Relaxed structures: In6AlSb7

One point defect at a time was put into In6AlSb7: In vacancy (site 2 of 3); Al-on-Sb antisite (site 4 of 4); Al interstitial. The perfect cell has 28 atoms. Its lattice was held, and the atoms relaxed.

A neutral In vacancy (site 2 of 3) in In6AlSb7 (Imm2), 28-atom cell, spin-polarized, relaxed in r2SCAN:
27
Lattice="4.5982 0 -6.4945 4.5982 0 6.4945 -2.2991 -16.0844 -3.2472" pbc="T T T"
Sb 2.297 -6.836 -4.877
Sb 2.299 -11.529 -4.829
In 2.299 -13.917 -3.271
In 2.298 -9.154 -3.238
In 2.299 -4.533 -3.176
Sb 4.818 -4.59 -1.782
Sb 4.595 -0.082 -1.786
Sb -0.001 -14.008 -1.577
Sb 4.598 -13.916 -1.583
Sb -0.001 -9.173 -1.565
Sb 4.599 -9.144 -1.57
In 0.003 -11.584 -0.017
In 4.592 -11.529 -0.009
In 0.079 -6.776 0.038
In 4.513 -6.766 0.042
In 4.549 -2.357 -0.012
In 0.056 -2.343 -0.012
Sb 6.9 -2.214 1.622
Sb 2.296 -11.426 1.686
Sb 2.303 -2.546 1.785
Sb 2.293 -6.389 1.858
In 2.3 -13.856 3.216
In 2.301 -8.95 3.203
Al 2.302 -0.193 3.199
Al 6.898 -0.047 3.221
Sb 4.379 -4.584 4.711
Sb 4.605 -0.051 4.715

A neutral In vacancy (site 2 of 3) in In6AlSb7 (Imm2), 28-atom cell, spin-polarized, relaxed in PBEsol:
27
Lattice="4.5778 0 -6.4555 4.5778 0 6.4555 -2.2889 -16.0002 -3.2277" pbc="T T T"
Sb 2.286 -6.777 -4.861
Sb 2.286 -11.474 -4.796
In 2.286 -13.864 -3.251
In 2.283 -9.092 -3.23
In 2.293 -4.517 -3.115
Sb 4.885 -4.572 -1.887
Sb 4.568 -0.128 -1.764
Sb -0.002 -13.982 -1.554
Sb 4.577 -13.836 -1.57
Sb 0.012 -9.092 -1.528
Sb 4.556 -9.04 -1.536
In 0.008 -11.537 -0.015
In 4.564 -11.447 -0.007
In 0.092 -6.669 0.036
In 4.478 -6.644 0.044
In 0.062 -2.394 -0.024
In 4.53 -2.418 -0.024
Sb 6.872 -2.237 1.599
Sb 2.284 -11.316 1.699
Sb 2.296 -2.705 1.799
Sb 2.279 -6.184 1.901
In 2.292 -13.772 3.193
In 2.289 -8.82 3.223
Al 2.294 -0.279 3.193
Al 6.867 -0.067 3.19
Sb 4.283 -4.564 4.577
Sb 4.591 -0.081 4.703

A neutral Al-on-Sb antisite (site 4 of 4) in In6AlSb7 (Imm2), 28-atom cell, relaxed in r2SCAN:
28
Lattice="4.5982 0 -6.4945 4.5982 0 6.4945 -2.2991 -16.0844 -3.2472" pbc="T T T"
In 4.598 -2.192 -6.45
Sb 2.3 -11.549 -4.824
Sb 2.296 -6.848 -4.846
In 2.298 -14.014 -3.375
In 2.297 -9.192 -3.254
In 6.897 -13.892 -3.203
In 2.301 -4.496 -3.248
Al 2.308 0 -3.18
Al 6.889 0 -3.181
Al 4.6 0 -1.873
Sb 0.034 -13.951 -1.581
Sb 4.563 -13.953 -1.584
Sb 0.002 -9.229 -1.592
Sb 4.595 -9.237 -1.598
Sb 0.001 -4.534 -1.584
Sb 4.599 -4.535 -1.577
In 4.597 -2.071 -0.128
In 0.001 -11.586 -0.002
In 4.6 -11.588 0
In 0.001 -6.882 -0.003
In 4.596 -6.893 -0.007
Sb 2.301 -11.551 1.664
Sb 2.301 -6.855 1.655
Sb 2.333 -2.133 1.666
Sb 6.862 -2.132 1.663
In 2.3 -9.203 3.245
In 2.301 -4.499 3.245
Sb 4.599 0 4.726

A neutral Al-on-Sb antisite (site 4 of 4) in In6AlSb7 (Imm2), 28-atom cell, relaxed in PBEsol:
28
Lattice="4.5778 0 -6.4555 4.5778 0 6.4555 -2.2889 -16.0002 -3.2277" pbc="T T T"
In 4.578 -2.18 -6.405
Sb 2.289 -11.493 -4.792
Sb 2.285 -6.808 -4.817
In 2.287 -13.948 -3.358
In 6.867 -13.821 -3.177
In 2.286 -9.142 -3.238
In 2.292 -4.468 -3.228
Al 2.298 0 -3.155
Al 6.857 0 -3.156
Al 4.578 0 -1.869
Sb 0.04 -13.879 -1.576
Sb 4.536 -13.881 -1.579
Sb 0.003 -9.182 -1.581
Sb 4.574 -9.192 -1.589
Sb 0.002 -4.506 -1.574
Sb 4.578 -4.508 -1.564
In 4.576 -2.052 -0.13
In 0 -11.528 -0.001
In 4.581 -11.532 0
In 4.575 -6.858 -0.01
In 0.002 -6.844 -0.003
Sb 2.291 -6.818 1.647
Sb 6.825 -2.119 1.648
Sb 2.291 -11.494 1.653
Sb 2.329 -2.121 1.652
In 2.291 -9.156 3.224
In 2.289 -4.472 3.227
Sb 4.578 0 4.701

A neutral Al interstitial in In6AlSb7 (Imm2), 28-atom cell, relaxed in r2SCAN:
29
Lattice="4.5982 0 -6.4945 4.5982 0 6.4945 -2.2991 -16.0844 -3.2472" pbc="T T T"
In 4.561 -7.011 -6.479
In 4.545 -2.1 -6.518
Sb 2.305 -16.016 -5.083
Sb 2.304 -11.509 -4.871
Sb 2.303 -6.878 -4.818
In 2.312 -13.828 -3.272
In 2.303 -4.507 -3.302
In 6.897 -9.277 -3.223
In 2.306 -9.214 -3.238
In 6.894 -4.498 -3.137
Sb -0.001 -13.926 -1.649
Sb 4.602 -13.924 -1.622
Sb 0.007 -9.288 -1.624
Sb 4.596 -9.286 -1.613
Sb 0.054 -4.564 -1.518
Sb 4.541 -4.558 -1.508
Al -0.002 -16.019 -0.02
Al 4.602 -16.046 -0.018
In -0.007 -11.613 -0.017
In 4.607 -11.609 -0.003
In 4.632 -7.008 0.029
In 4.648 -2.089 -0.014
Al 2.297 -4.541 0.132
Sb 2.293 -16.031 1.403
Sb 2.295 -11.538 1.602
Sb 2.291 -2.14 1.645
Sb 2.289 -6.87 1.683
Sb 6.901 -2.126 1.681
In 2.29 -13.849 3.216

A neutral Al interstitial in In6AlSb7 (Imm2), 28-atom cell, relaxed in PBEsol:
29
Lattice="4.5778 0 -6.4555 4.5778 0 6.4555 -2.2889 -16.0002 -3.2277" pbc="T T T"
Al 4.575 -15.924 -6.452
In 4.571 -11.546 -6.461
In 4.527 -2.11 -6.482
In 4.542 -6.958 -6.447
Sb 2.29 -15.937 -5.038
Sb 2.293 -11.451 -4.834
Sb 2.294 -6.836 -4.792
In 2.296 -4.481 -3.276
In 2.301 -13.758 -3.241
In 2.296 -9.16 -3.221
In 6.865 -9.238 -3.185
In 6.863 -4.473 -3.18
Sb -0.001 -13.844 -1.629
Sb 4.58 -13.847 -1.605
Sb 0.012 -9.237 -1.608
Sb 4.569 -9.236 -1.595
Sb 0.026 -4.543 -1.542
Sb 4.552 -4.536 -1.528
Al 4.581 -15.964 -0.009
In 4.586 -11.547 0.007
In 4.611 -6.956 0.024
In 4.626 -2.098 -0.014
Al 2.287 -4.519 0.102
Sb 2.287 -15.952 1.408
Sb 2.285 -11.482 1.604
Sb 2.28 -2.104 1.633
Sb 2.279 -6.862 1.67
Sb 6.871 -2.117 1.668
In 2.28 -13.781 3.211
